Relaxed structures: TaVCN

A uniaxial stress strained TaVCN along [100]. Positive strain is tensile. Indices refer to the conventional cell of the ordered crystal (Pmm2). The atoms and the rest of the lattice relaxed, so that the only stress is the imposed one.

TaVCN (Pmm2), relaxed in r2SCAN:
{"group": "Pmm2", "cell": {"a": 2.767, "b": 2.909, "c": 9.963}, "sites": [["C", "1b", 0, 0.5, 0.1811], ["C", "1b", 0, 0.5, 0.6534], ["N", "1a", 0, 0, 0.4168], ["N", "1a", 0, 0, 0.9153], ["Ta", "1c", 0.5, 0, 0.0922], ["Ta", "1d", 0.5, 0.5, 0.823], ["V", "1c", 0.5, 0, 0.5763], ["V", "1d", 0.5, 0.5, 0.3419]]}

TaVCN (Pmm2), relaxed in PBE:
{"group": "Pmm2", "cell": {"a": 2.781, "b": 2.919, "c": 9.995}, "sites": [["C", "1b", 0, 0.5, 0.1812], ["C", "1b", 0, 0.5, 0.6533], ["N", "1a", 0, 0, 0.4168], ["N", "1a", 0, 0, 0.9153], ["Ta", "1c", 0.5, 0, 0.0923], ["Ta", "1d", 0.5, 0.5, 0.8231], ["V", "1c", 0.5, 0, 0.5758], ["V", "1d", 0.5, 0.5, 0.3421]]}

TaVCN (Pmm2), -1.5% uniaxial strain along [100], relaxed in r2SCAN:
{"group": "Pmm2", "cell": {"a": 2.726, "b": 2.916, "c": 9.991}, "sites": [["C", "1b", 0, 0.5, 0.1818], ["C", "1b", 0, 0.5, 0.6528], ["N", "1a", 0, 0, 0.4168], ["N", "1a", 0, 0, 0.9153], ["Ta", "1c", 0.5, 0, 0.092], ["Ta", "1d", 0.5, 0.5, 0.8232], ["V", "1c", 0.5, 0, 0.5762], ["V", "1d", 0.5, 0.5, 0.3419]]}

TaVCN (Pmm2), -1.5% uniaxial strain along [100], relaxed in PBE:
{"group": "Pmm2", "cell": {"a": 2.74, "b": 2.926, "c": 10.024}, "sites": [["C", "1b", 0, 0.5, 0.1819], ["C", "1b", 0, 0.5, 0.6527], ["N", "1a", 0, 0, 0.4168], ["N", "1a", 0, 0, 0.9153], ["Ta", "1c", 0.5, 0, 0.0921], ["Ta", "1d", 0.5, 0.5, 0.8233], ["V", "1c", 0.5, 0, 0.5758], ["V", "1d", 0.5, 0.5, 0.3421]]}

TaVCN (Pmm2), -0.75% uniaxial strain along [100], relaxed in r2SCAN:
{"group": "Pmm2", "cell": {"a": 2.747, "b": 2.912, "c": 9.977}, "sites": [["C", "1b", 0, 0.5, 0.1815], ["C", "1b", 0, 0.5, 0.6531], ["N", "1a", 0, 0, 0.4168], ["N", "1a", 0, 0, 0.9153], ["Ta", "1c", 0.5, 0, 0.0921], ["Ta", "1d", 0.5, 0.5, 0.8231], ["V", "1c", 0.5, 0, 0.5763], ["V", "1d", 0.5, 0.5, 0.3419]]}

TaVCN (Pmm2), -0.75% uniaxial strain along [100], relaxed in PBE:
{"group": "Pmm2", "cell": {"a": 2.761, "b": 2.923, "c": 10.009}, "sites": [["C", "1b", 0, 0.5, 0.1816], ["C", "1b", 0, 0.5, 0.653], ["N", "1a", 0, 0, 0.4168], ["N", "1a", 0, 0, 0.9153], ["Ta", "1c", 0.5, 0, 0.0922], ["Ta", "1d", 0.5, 0.5, 0.8232], ["V", "1c", 0.5, 0, 0.5759], ["V", "1d", 0.5, 0.5, 0.3421]]}

TaVCN (Pmm2), +0.75% uniaxial strain along [100], relaxed in r2SCAN:
{"group": "Pmm2", "cell": {"a": 2.788, "b": 2.906, "c": 9.949}, "sites": [["C", "1b", 0, 0.5, 0.1807], ["C", "1b", 0, 0.5, 0.6537], ["N", "1a", 0, 0, 0.4168], ["N", "1a", 0, 0, 0.9153], ["Ta", "1c", 0.5, 0, 0.0923], ["Ta", "1d", 0.5, 0.5, 0.8229], ["V", "1c", 0.5, 0, 0.5763], ["V", "1d", 0.5, 0.5, 0.342]]}

TaVCN (Pmm2), +0.75% uniaxial strain along [100], relaxed in PBE:
{"group": "Pmm2", "cell": {"a": 2.802, "b": 2.916, "c": 9.981}, "sites": [["C", "1b", 0, 0.5, 0.1809], ["C", "1b", 0, 0.5, 0.6537], ["N", "1a", 0, 0, 0.4168], ["N", "1a", 0, 0, 0.9152], ["Ta", "1c", 0.5, 0, 0.0924], ["Ta", "1d", 0.5, 0.5, 0.823], ["V", "1c", 0.5, 0, 0.5758], ["V", "1d", 0.5, 0.5, 0.3422]]}

TaVCN (Pmm2), +1.5% uniaxial strain along [100], relaxed in r2SCAN:
{"group": "Pmm2", "cell": {"a": 2.809, "b": 2.903, "c": 9.936}, "sites": [["C", "1b", 0, 0.5, 0.1804], ["C", "1b", 0, 0.5, 0.654], ["N", "1a", 0, 0, 0.4169], ["N", "1a", 0, 0, 0.9153], ["Ta", "1c", 0.5, 0, 0.0924], ["Ta", "1d", 0.5, 0.5, 0.8228], ["V", "1c", 0.5, 0, 0.5762], ["V", "1d", 0.5, 0.5, 0.3421]]}

TaVCN (Pmm2), +1.5% uniaxial strain along [100], relaxed in PBE:
{"group": "Pmm2", "cell": {"a": 2.823, "b": 2.913, "c": 9.968}, "sites": [["C", "1b", 0, 0.5, 0.1805], ["C", "1b", 0, 0.5, 0.654], ["N", "1a", 0, 0, 0.4168], ["N", "1a", 0, 0, 0.9152], ["Ta", "1c", 0.5, 0, 0.0925], ["Ta", "1d", 0.5, 0.5, 0.823], ["V", "1c", 0.5, 0, 0.5758], ["V", "1d", 0.5, 0.5, 0.3422]]}

TaVCN (Pmm2), +1.5% uniaxial strain along [100], other dimensions held, relaxed in r2SCAN:
{"group": "Pmm2", "cell": {"a": 2.809, "b": 2.909, "c": 9.962}, "sites": [["C", "1b", 0, 0.5, 0.1803], ["C", "1b", 0, 0.5, 0.6541], ["N", "1a", 0, 0, 0.4169], ["N", "1a", 0, 0, 0.9152], ["Ta", "1c", 0.5, 0, 0.0924], ["Ta", "1d", 0.5, 0.5, 0.8229], ["V", "1c", 0.5, 0, 0.5763], ["V", "1d", 0.5, 0.5, 0.3419]]}

TaVCN (Pmm2), +1.5% uniaxial strain along [100], other dimensions held, relaxed in PBE:
{"group": "Pmm2", "cell": {"a": 2.823, "b": 2.919, "c": 9.995}, "sites": [["C", "1b", 0, 0.5, 0.1804], ["C", "1b", 0, 0.5, 0.6541], ["N", "1a", 0, 0, 0.4169], ["N", "1a", 0, 0, 0.9152], ["Ta", "1c", 0.5, 0, 0.0925], ["Ta", "1d", 0.5, 0.5, 0.823], ["V", "1c", 0.5, 0, 0.5758], ["V", "1d", 0.5, 0.5, 0.3421]]}
